Relaxed structures: GaAlNAs

One point defect at a time was put into GaAlNAs: Al vacancy (next to 3 N); Al-on-Ga antisite (next to 3 N); Al-on-As antisite (next to 1 Al and 3 Ga). The perfect cell has 36 atoms. Its lattice was held, and the atoms relaxed.

GaAlNAs (Cm), relaxed in PBEsol:
{"group": "Cm", "cell": {"a": 13.377, "b": 3.557, "c": 8.469, "beta": 105.76}, "sites": [["Al", "2a", 0.2036, 0.5, 0.9694], ["Al", "2a", 0.285, 0.5, 0.5531], ["Al", "2a", 0.4699, 0, 0.9044], ["As", "2a", 0.1705, 0, 0.4843], ["As", "2a", 0.3492, 0.5, 0.8438], ["As", "2a", 0.4119, 0.5, 0.4087], ["Ga", "2a", 0.0621, 0, 0.665], ["Ga", "2a", 0.1025, 0, 0.1928], ["Ga", "2a", 0.3872, 0, 0.2135], ["N", "2a", 0.0219, 0.5, 0.1321], ["N", "2a", 0.0755, 0.5, 0.7947], ["N", "2a", 0.2206, 0, 0.078]]}

GaAlNAs (Cm), relaxed in r2SCAN:
{"group": "Cm", "cell": {"a": 13.395, "b": 3.572, "c": 8.453, "beta": 105.68}, "sites": [["Al", "2a", 0.2041, 0.5, 0.9676], ["Al", "2a", 0.2831, 0.5, 0.5542], ["Al", "2a", 0.47, 0, 0.9048], ["As", "2a", 0.1708, 0, 0.4837], ["As", "2a", 0.3506, 0.5, 0.8436], ["As", "2a", 0.4097, 0.5, 0.4098], ["Ga", "2a", 0.0615, 0, 0.6627], ["Ga", "2a", 0.1034, 0, 0.1922], ["Ga", "2a", 0.3893, 0, 0.2178], ["N", "2a", 0.0218, 0.5, 0.1322], ["N", "2a", 0.0754, 0.5, 0.7948], ["N", "2a", 0.2203, 0, 0.0765]]}

A neutral Al vacancy (next to 3 N) in GaAlNAs (Cm), 36-atom cell, relaxed in PBEsol (doubtful: the result may have an error that comes from the set-up or the analysis):
35
Lattice="2.23 0 -8.1702 -6.6882 5.3356 0.058 6.6882 5.3356 -0.058" pbc="T T T"
N -1.659 5.336 -7.481
N 5.035 3.181 -7.362
N 5.035 7.49 -7.362
N 2.179 1.763 -7.123
N 2.265 5.336 -7.08
N 2.179 8.908 -7.123
Ga 3.264 3.525 -6.665
Ga 3.264 7.146 -6.665
Ga 0.111 1.759 -6.604
Ga -3.552 5.336 -6.584
Ga 0.111 8.912 -6.604
Ga 0.269 5.336 -6.424
As 6.747 5.336 -4.859
As 0.254 3.47 -4.805
As 0.254 7.201 -4.805
As 3.438 3.553 -4.247
As -3.243 5.336 -4.215
As 3.438 7.119 -4.247
Al -1.807 3.566 -3.642
Al -1.807 7.106 -3.642
Al 4.791 5.336 -3.489
Ga 1.644 3.602 -2.652
Ga -5.116 5.336 -2.713
Ga 1.644 7.069 -2.652
N 1.299 5.336 -1.925
N 1.474 1.747 -1.7
N 1.474 8.924 -1.7
As -1.669 3.564 -1.275
As -1.669 7.107 -1.275
As 4.731 5.336 -1.109
Al -0.193 1.685 -0.811
Al -0.08 5.336 -0.757
Al -0.193 8.986 -0.811
Al -3.9 3.65 -0.208
Al -3.9 7.021 -0.208

A neutral Al vacancy (next to 3 N) in GaAlNAs (Cm), 36-atom cell, relaxed in r2SCAN (doubtful: the result may have an error that comes from the set-up or the analysis):
35
Lattice="2.2239 0 -8.1555 -6.6974 5.3584 0.0504 6.6974 5.3584 -0.0504" pbc="T T T"
N -1.671 5.358 -7.487
N 5.045 3.174 -7.339
N 5.045 7.543 -7.339
N 2.171 1.772 -7.105
N 2.267 5.358 -7.072
N 2.171 8.945 -7.105
Ga 0.101 1.778 -6.564
Ga 3.278 3.533 -6.646
Ga -3.56 5.358 -6.582
Ga 3.278 7.184 -6.646
Ga 0.101 8.939 -6.564
Ga 0.282 5.358 -6.402
As 0.203 3.507 -4.786
As 6.735 5.358 -4.849
As 0.203 7.21 -4.786
As 3.445 3.567 -4.237
As -3.264 5.358 -4.215
As 3.445 7.15 -4.237
Al -1.853 3.589 -3.63
Al -1.853 7.128 -3.63
Al 4.773 5.358 -3.504
Ga 1.633 3.626 -2.672
Ga -5.14 5.358 -2.716
Ga 1.633 7.09 -2.672
N 1.29 5.358 -1.93
N 1.479 1.759 -1.69
N 1.479 8.958 -1.69
As -1.658 3.581 -1.277
As -1.658 7.136 -1.277
As 4.81 5.358 -1.142
Al -0.179 1.71 -0.799
Al -0.075 5.358 -0.757
Al -0.179 9.006 -0.799
Al -3.893 3.668 -0.218
Al -3.893 7.049 -0.218

A neutral Al-on-Ga antisite (next to 3 N) in GaAlNAs (Cm), 36-atom cell, relaxed in PBEsol:
36
Lattice="2.23 0 -8.1702 -6.6882 5.3356 0.058 6.6882 5.3356 -0.058" pbc="T T T"
N 5.009 7.115 -7.56
N 4.935 3.557 -7.541
N -1.679 5.335 -7.502
N 2.261 1.824 -7.092
N 2.261 5.29 -7.092
N 2.239 8.893 -7.088
Al 3.154 3.557 -6.669
Ga 3.183 7.102 -6.602
Ga -3.505 5.347 -6.544
Ga 0.253 1.787 -6.416
Ga 0.253 5.327 -6.416
Ga 0.266 8.893 -6.396
As 6.823 5.344 -4.88
As 0.141 3.557 -4.816
As 0.135 7.105 -4.822
As 3.411 3.557 -4.27
As -3.251 5.345 -4.171
As 3.437 7.105 -4.229
Al 4.802 5.311 -3.675
Al -1.883 3.557 -3.63
Al -1.886 7.138 -3.617
Ga 1.592 3.557 -2.742
Ga -5.108 5.336 -2.689
Ga 1.58 7.114 -2.747
N 1.467 1.773 -1.69
N 1.467 5.341 -1.69
N 1.467 8.893 -1.688
As -1.669 3.557 -1.263
As 5.015 5.333 -1.302
As -1.673 7.117 -1.244
Al -0.19 1.776 -0.777
Al -0.19 5.338 -0.777
Al -0.187 8.893 -0.771
Al 2.779 5.328 -0.265
Al -3.897 3.557 -0.217
Al -3.91 7.121 -0.207

A neutral Al-on-As antisite (next to 1 Al and 3 Ga) in GaAlNAs (Cm), 36-atom cell, relaxed in PBEsol:
36
Lattice="2.23 0 -8.1702 -6.6882 5.3356 0.058 6.6882 5.3356 -0.058" pbc="T T T"
N 5.005 3.559 -7.577
N 5.005 7.112 -7.577
N -1.691 5.336 -7.51
N 2.29 1.886 -7.107
N 2.242 5.336 -7.106
N 2.29 8.785 -7.107
Ga -3.532 5.336 -6.684
Ga 3.207 3.589 -6.587
Ga 3.207 7.082 -6.587
Ga 0.185 1.758 -6.522
Ga 0.185 8.913 -6.522
Ga 0.301 5.336 -6.402
Al 7.222 5.336 -4.961
As 0.075 3.545 -4.771
As 0.075 7.126 -4.771
As -3.662 5.336 -4.268
As 3.574 3.695 -4.213
As 3.574 6.976 -4.213
Al -2.056 3.657 -3.693
Al -2.056 7.014 -3.693
Al 5.138 5.336 -3.474
Ga 1.619 3.601 -2.772
Ga 1.619 7.07 -2.772
Ga -5.398 5.336 -2.423
N 1.475 1.843 -1.665
N 1.477 5.336 -1.686
N 1.475 8.828 -1.665
As -1.72 3.596 -1.331
As -1.72 7.076 -1.331
As 5.092 5.336 -1.104
Al -0.183 1.899 -0.767
Al -0.194 5.336 -0.794
Al -0.183 8.772 -0.767
Al 2.781 5.336 -0.271
Al -3.907 3.544 -0.202
Al -3.907 7.127 -0.202

A neutral Al-on-As antisite (next to 1 Al and 3 Ga) in GaAlNAs (Cm), 36-atom cell, relaxed in r2SCAN:
36
Lattice="2.2239 0 -8.1555 -6.6974 5.3584 0.0504 6.6974 5.3584 -0.0504" pbc="T T T"
N 5.014 3.57 -7.566
N 5.014 7.147 -7.566
N -1.714 5.358 -7.52
N 2.281 1.894 -7.096
N 2.239 5.358 -7.094
N 2.281 8.822 -7.096
Ga -3.536 5.358 -6.679
Ga 3.211 3.594 -6.586
Ga 3.211 7.123 -6.586
Ga 0.161 1.778 -6.451
Ga 0.161 8.938 -6.451
Ga 0.328 5.358 -6.359
Al 7.24 5.358 -4.95
As 0.046 3.586 -4.756
As 0.046 7.13 -4.756
As -3.649 5.358 -4.266
As 3.57 3.7 -4.214
As 3.57 7.017 -4.214
Al -2.077 3.661 -3.674
Al -2.077 7.055 -3.674
Al 5.116 5.358 -3.497
Ga 1.614 3.618 -2.777
Ga 1.614 7.099 -2.777
Ga -5.415 5.358 -2.437
N 1.467 1.846 -1.657
N 1.481 5.358 -1.673
N 1.467 8.871 -1.657
As -1.705 3.61 -1.327
As -1.705 7.107 -1.327
As 5.108 5.358 -1.141
Al -0.191 1.897 -0.76
Al -0.193 5.358 -0.791
Al -0.191 8.82 -0.76
Al 2.809 5.358 -0.275
Al -3.905 3.563 -0.22
Al -3.905 7.154 -0.22
